Relaxed structures: Ti5NbC3

In Ti5NbC3, every Nb atom was replaced by V, Hf or Ta. Each began in the structure of Ti5NbC3, and the atoms and the lattice relaxed within its symmetry.

Ti5NbC3 (P31m), relaxed in SG4 (VASP):
{"group": "P31m", "cell": {"a": 5.257, "c": 4.889}, "sites": [["C", "3c", 0, 0.333, 0.0022], ["Nb", "1a", 0, 0, 0.7457], ["Ti", "2b", "1/3", "2/3", 0.7637], ["Ti", "3c", 0, 0.6682, 0.2401]]}

Ti5NbC3 (P31m), relaxed in HSEsol (our DFT code):
{"group": "P31m", "cell": {"a": 5.241, "c": 4.877}, "sites": [["C", "3c", 0, 0.3336, 0.003], ["Nb", "1a", 0, 0, 0.742], ["Ti", "2b", "1/3", "2/3", 0.7666], ["Ti", "3c", 0, 0.6712, 0.2386]]}

Ti5VC3 (P31m), relaxed in PBEsol (our DFT code):
{"group": "P31m", "cell": {"a": 5.189, "c": 4.8}, "sites": [["C", "3c", 0, 0.3287, 0.9961], ["Ti", "2b", "1/3", "2/3", 0.7544], ["Ti", "3c", 0, 0.6678, 0.2437], ["V", "1a", 0, 0, 0.7717]]}

Ti5VC3 (P31m), relaxed in SG4 (VASP):
{"group": "P31m", "cell": {"a": 5.191, "c": 4.806}, "sites": [["C", "3c", 0, 0.6712, 0.0038], ["Ti", "2b", "1/3", "2/3", 0.2453], ["Ti", "3c", 0, 0.3322, 0.7566], ["V", "1a", 0, 0, 0.2283]]}

Ti5VC3 (P31m), relaxed in HSEsol (our DFT code):
{"group": "P31m", "cell": {"a": 5.18, "c": 4.774}, "sites": [["C", "3c", 0, 0.3275, 0.9956], ["Ti", "2b", "1/3", "2/3", 0.7569], ["Ti", "3c", 0, 0.6687, 0.2421], ["V", "1a", 0, 0, 0.7731]]}

Ti5VC3 (P31m), relaxed in HSE06 (our DFT code):
{"group": "P31m", "cell": {"a": 5.217, "c": 4.811}, "sites": [["C", "3c", 0, 0.6726, 0.0044], ["Ti", "2b", "1/3", "2/3", 0.242], ["Ti", "3c", 0, 0.3313, 0.7589], ["V", "1a", 0, 0, 0.2261]]}

HfTi5C3 (P31m), relaxed in PBEsol (our DFT code):
{"group": "P31m", "cell": {"a": 5.318, "c": 4.963}, "sites": [["C", "3c", 0, 0.3365, 0.005], ["Hf", "1a", 0, 0, 0.7432], ["Ti", "2b", "1/3", "2/3", 0.7713], ["Ti", "3c", 0, 0.6655, 0.2331]]}

HfTi5C3 (P31m), relaxed in SG4 (VASP):
{"group": "P31m", "cell": {"a": 5.319, "c": 4.97}, "sites": [["C", "3c", 0, 0.6636, 0.0049], ["Hf", "1a", 0, 0, 0.7441], ["Ti", "2b", "1/3", "2/3", 0.7715], ["Ti", "3c", 0, 0.3346, 0.2327]]}

HfTi5C3 (P31m), relaxed in HSEsol (our DFT code):
{"group": "P31m", "cell": {"a": 5.302, "c": 4.961}, "sites": [["C", "3c", 0, 0.6624, 0.9945], ["Hf", "1a", 0, 0, 0.2559], ["Ti", "2b", "1/3", "2/3", 0.2274], ["Ti", "3c", 0, 0.3341, 0.7686]]}

HfTi5C3 (P31m), relaxed in HSE06 (our DFT code):
{"group": "P31m", "cell": {"a": 5.339, "c": 4.997}, "sites": [["C", "3c", 0, 0.3377, 0.0055], ["Hf", "1a", 0, 0, 0.7449], ["Ti", "2b", "1/3", "2/3", 0.7733], ["Ti", "3c", 0, 0.666, 0.2307]]}

TaTi5C3 (P31m), relaxed in PBEsol (our DFT code):
{"group": "P31m", "cell": {"a": 5.254, "c": 4.875}, "sites": [["C", "3c", 0, 0.6675, 0.9982], ["Ta", "1a", 0, 0, 0.2539], ["Ti", "2b", "1/3", "2/3", 0.2379], ["Ti", "3c", 0, 0.3319, 0.7586]]}

TaTi5C3 (P31m), relaxed in SG4 (VASP):
{"group": "P31m", "cell": {"a": 5.255, "c": 4.881}, "sites": [["C", "3c", 0, 0.6674, 0.9982], ["Ta", "1a", 0, 0, 0.2536], ["Ti", "2b", "1/3", "2/3", 0.2377], ["Ti", "3c", 0, 0.3319, 0.7588]]}

TaTi5C3 (P31m), relaxed in HSEsol (our DFT code):
{"group": "P31m", "cell": {"a": 5.244, "c": 4.863}, "sites": [["C", "3c", 0, 0.3331, 0.0025], ["Ta", "1a", 0, 0, 0.7433], ["Ti", "2b", "1/3", "2/3", 0.7656], ["Ti", "3c", 0, 0.6711, 0.2393]]}

TaTi5C3 (P31m), relaxed in HSE06 (our DFT code):
{"group": "P31m", "cell": {"a": 5.281, "c": 4.895}, "sites": [["C", "3c", 0, 0.3331, 0.0024], ["Ta", "1a", 0, 0, 0.7444], ["Ti", "2b", "1/3", "2/3", 0.7663], ["Ti", "3c", 0, 0.6715, 0.2386]]}
